Relaxed structures: VTi2Si3C6

Hydrostatic pressure was applied to VTi2Si3C6. The atoms and the lattice relaxed at each pressure.

VTi2Si3C6 (P3m1), relaxed in WC (GPAW):
{"group": "P3m1", "cell": {"a": 3.159, "c": 15.814}, "sites": [["C", "1a", 0, 0, 0.3703], ["C", "1a", 0, 0, 0.8745], ["C", "1b", "1/3", "2/3", 0.0289], ["C", "1b", "1/3", "2/3", 0.7084], ["C", "1c", "2/3", "1/3", 0.2133], ["C", "1c", "2/3", "1/3", 0.5511], ["Si", "1a", 0, 0, 0.9965], ["Si", "1c", "2/3", "1/3", 0.3342], ["Si", "1c", "2/3", "1/3", 0.6704], ["Ti", "1a", 0, 0, 0.5013], ["Ti", "1b", "1/3", "2/3", 0.1639], ["V", "1b", "1/3", "2/3", 0.8334]]}

VTi2Si3C6 (P3m1), at 2 GPa, relaxed in r2SCAN (VASP):
{"group": "P3m1", "cell": {"a": 3.155, "c": 15.794}, "sites": [["C", "1a", 0, 0, 0.3699], ["C", "1a", 0, 0, 0.8749], ["C", "1b", "1/3", "2/3", 0.029], ["C", "1b", "1/3", "2/3", 0.7078], ["C", "1c", "2/3", "1/3", 0.2136], ["C", "1c", "2/3", "1/3", 0.5514], ["Si", "1a", 0, 0, 0.9961], ["Si", "1c", "2/3", "1/3", 0.334], ["Si", "1c", "2/3", "1/3", 0.6704], ["Ti", "1a", 0, 0, 0.5016], ["Ti", "1b", "1/3", "2/3", 0.1641], ["V", "1b", "1/3", "2/3", 0.8335]]}

VTi2Si3C6 (P3m1), at 2 GPa, relaxed in PBEsol (Quantum ESPRESSO):
{"group": "P3m1", "cell": {"a": 3.143, "c": 15.721}, "sites": [["C", "1a", 0, 0, 0.3702], ["C", "1a", 0, 0, 0.8743], ["C", "1b", "1/3", "2/3", 0.0285], ["C", "1b", "1/3", "2/3", 0.7087], ["C", "1c", "2/3", "1/3", 0.2132], ["C", "1c", "2/3", "1/3", 0.5512], ["Si", "1a", 0, 0, 0.9966], ["Si", "1c", "2/3", "1/3", 0.3342], ["Si", "1c", "2/3", "1/3", 0.6706], ["Ti", "1a", 0, 0, 0.5013], ["Ti", "1b", "1/3", "2/3", 0.1637], ["V", "1b", "1/3", "2/3", 0.8336]]}

VTi2Si3C6 (P3m1), at 2 GPa, relaxed in WC (GPAW):
{"group": "P3m1", "cell": {"a": 3.148, "c": 15.757}, "sites": [["C", "1a", 0, 0, 0.3702], ["C", "1a", 0, 0, 0.8746], ["C", "1b", "1/3", "2/3", 0.0289], ["C", "1b", "1/3", "2/3", 0.7084], ["C", "1c", "2/3", "1/3", 0.2133], ["C", "1c", "2/3", "1/3", 0.5511], ["Si", "1a", 0, 0, 0.9966], ["Si", "1c", "2/3", "1/3", 0.3342], ["Si", "1c", "2/3", "1/3", 0.6705], ["Ti", "1a", 0, 0, 0.5012], ["Ti", "1b", "1/3", "2/3", 0.1638], ["V", "1b", "1/3", "2/3", 0.8334]]}

VTi2Si3C6 (P3m1), at 4 GPa, relaxed in r2SCAN (VASP):
{"group": "P3m1", "cell": {"a": 3.146, "c": 15.739}, "sites": [["C", "1a", 0, 0, 0.3699], ["C", "1a", 0, 0, 0.8749], ["C", "1b", "1/3", "2/3", 0.0289], ["C", "1b", "1/3", "2/3", 0.7079], ["C", "1c", "2/3", "1/3", 0.2136], ["C", "1c", "2/3", "1/3", 0.5515], ["Si", "1a", 0, 0, 0.9961], ["Si", "1c", "2/3", "1/3", 0.334], ["Si", "1c", "2/3", "1/3", 0.6705], ["Ti", "1a", 0, 0, 0.5015], ["Ti", "1b", "1/3", "2/3", 0.164], ["V", "1b", "1/3", "2/3", 0.8335]]}

VTi2Si3C6 (P3m1), at 4 GPa, relaxed in PBEsol (Quantum ESPRESSO):
{"group": "P3m1", "cell": {"a": 3.133, "c": 15.663}, "sites": [["C", "1a", 0, 0, 0.3701], ["C", "1a", 0, 0, 0.8744], ["C", "1b", "1/3", "2/3", 0.0284], ["C", "1b", "1/3", "2/3", 0.7087], ["C", "1c", "2/3", "1/3", 0.2132], ["C", "1c", "2/3", "1/3", 0.5513], ["Si", "1a", 0, 0, 0.9966], ["Si", "1c", "2/3", "1/3", 0.3342], ["Si", "1c", "2/3", "1/3", 0.6707], ["Ti", "1a", 0, 0, 0.5013], ["Ti", "1b", "1/3", "2/3", 0.1636], ["V", "1b", "1/3", "2/3", 0.8337]]}

VTi2Si3C6 (P3m1), at 4 GPa, relaxed in WC (GPAW):
{"group": "P3m1", "cell": {"a": 3.139, "c": 15.702}, "sites": [["C", "1a", 0, 0, 0.3702], ["C", "1a", 0, 0, 0.8746], ["C", "1b", "1/3", "2/3", 0.0288], ["C", "1b", "1/3", "2/3", 0.7085], ["C", "1c", "2/3", "1/3", 0.2133], ["C", "1c", "2/3", "1/3", 0.5511], ["Si", "1a", 0, 0, 0.9967], ["Si", "1c", "2/3", "1/3", 0.3342], ["Si", "1c", "2/3", "1/3", 0.6705], ["Ti", "1a", 0, 0, 0.5012], ["Ti", "1b", "1/3", "2/3", 0.1637], ["V", "1b", "1/3", "2/3", 0.8335]]}

VTi2Si3C6 (P3m1), at 6 GPa, relaxed in r2SCAN (VASP):
{"group": "P3m1", "cell": {"a": 3.136, "c": 15.687}, "sites": [["C", "1a", 0, 0, 0.3698], ["C", "1a", 0, 0, 0.875], ["C", "1b", "1/3", "2/3", 0.0288], ["C", "1b", "1/3", "2/3", 0.7079], ["C", "1c", "2/3", "1/3", 0.2136], ["C", "1c", "2/3", "1/3", 0.5515], ["Si", "1a", 0, 0, 0.9962], ["Si", "1c", "2/3", "1/3", 0.334], ["Si", "1c", "2/3", "1/3", 0.6705], ["Ti", "1a", 0, 0, 0.5014], ["Ti", "1b", "1/3", "2/3", 0.1638], ["V", "1b", "1/3", "2/3", 0.8336]]}

VTi2Si3C6 (P3m1), at 6 GPa, relaxed in PBEsol (Quantum ESPRESSO):
{"group": "P3m1", "cell": {"a": 3.124, "c": 15.61}, "sites": [["C", "1a", 0, 0, 0.3701], ["C", "1a", 0, 0, 0.8744], ["C", "1b", "1/3", "2/3", 0.0284], ["C", "1b", "1/3", "2/3", 0.7087], ["C", "1c", "2/3", "1/3", 0.2132], ["C", "1c", "2/3", "1/3", 0.5513], ["Si", "1a", 0, 0, 0.9967], ["Si", "1c", "2/3", "1/3", 0.3342], ["Si", "1c", "2/3", "1/3", 0.6708], ["Ti", "1a", 0, 0, 0.5012], ["Ti", "1b", "1/3", "2/3", 0.1634], ["V", "1b", "1/3", "2/3", 0.8338]]}

VTi2Si3C6 (P3m1), at 6 GPa, relaxed in WC (GPAW):
{"group": "P3m1", "cell": {"a": 3.129, "c": 15.649}, "sites": [["C", "1a", 0, 0, 0.3701], ["C", "1a", 0, 0, 0.8747], ["C", "1b", "1/3", "2/3", 0.0288], ["C", "1b", "1/3", "2/3", 0.7085], ["C", "1c", "2/3", "1/3", 0.2133], ["C", "1c", "2/3", "1/3", 0.5512], ["Si", "1a", 0, 0, 0.9967], ["Si", "1c", "2/3", "1/3", 0.3342], ["Si", "1c", "2/3", "1/3", 0.6706], ["Ti", "1a", 0, 0, 0.5011], ["Ti", "1b", "1/3", "2/3", 0.1636], ["V", "1b", "1/3", "2/3", 0.8335]]}

VTi2Si3C6 (P3m1), at 8 GPa, relaxed in r2SCAN (VASP):
{"group": "P3m1", "cell": {"a": 3.127, "c": 15.637}, "sites": [["C", "1a", 0, 0, 0.3698], ["C", "1a", 0, 0, 0.875], ["C", "1b", "1/3", "2/3", 0.0288], ["C", "1b", "1/3", "2/3", 0.7079], ["C", "1c", "2/3", "1/3", 0.2136], ["C", "1c", "2/3", "1/3", 0.5515], ["Si", "1a", 0, 0, 0.9962], ["Si", "1c", "2/3", "1/3", 0.334], ["Si", "1c", "2/3", "1/3", 0.6706], ["Ti", "1a", 0, 0, 0.5013], ["Ti", "1b", "1/3", "2/3", 0.1637], ["V", "1b", "1/3", "2/3", 0.8336]]}

VTi2Si3C6 (P3m1), at 8 GPa, relaxed in PBEsol (Quantum ESPRESSO):
{"group": "P3m1", "cell": {"a": 3.115, "c": 15.558}, "sites": [["C", "1a", 0, 0, 0.37], ["C", "1a", 0, 0, 0.8745], ["C", "1b", "1/3", "2/3", 0.0283], ["C", "1b", "1/3", "2/3", 0.7087], ["C", "1c", "2/3", "1/3", 0.2131], ["C", "1c", "2/3", "1/3", 0.5513], ["Si", "1a", 0, 0, 0.9968], ["Si", "1c", "2/3", "1/3", 0.3343], ["Si", "1c", "2/3", "1/3", 0.6709], ["Ti", "1a", 0, 0, 0.5011], ["Ti", "1b", "1/3", "2/3", 0.1633], ["V", "1b", "1/3", "2/3", 0.8338]]}

VTi2Si3C6 (P3m1), at 8 GPa, relaxed in WC (GPAW):
{"group": "P3m1", "cell": {"a": 3.12, "c": 15.597}, "sites": [["C", "1a", 0, 0, 0.3701], ["C", "1a", 0, 0, 0.8747], ["C", "1b", "1/3", "2/3", 0.0287], ["C", "1b", "1/3", "2/3", 0.7085], ["C", "1c", "2/3", "1/3", 0.2132], ["C", "1c", "2/3", "1/3", 0.5512], ["Si", "1a", 0, 0, 0.9968], ["Si", "1c", "2/3", "1/3", 0.3342], ["Si", "1c", "2/3", "1/3", 0.6707], ["Ti", "1a", 0, 0, 0.501], ["Ti", "1b", "1/3", "2/3", 0.1634], ["V", "1b", "1/3", "2/3", 0.8336]]}
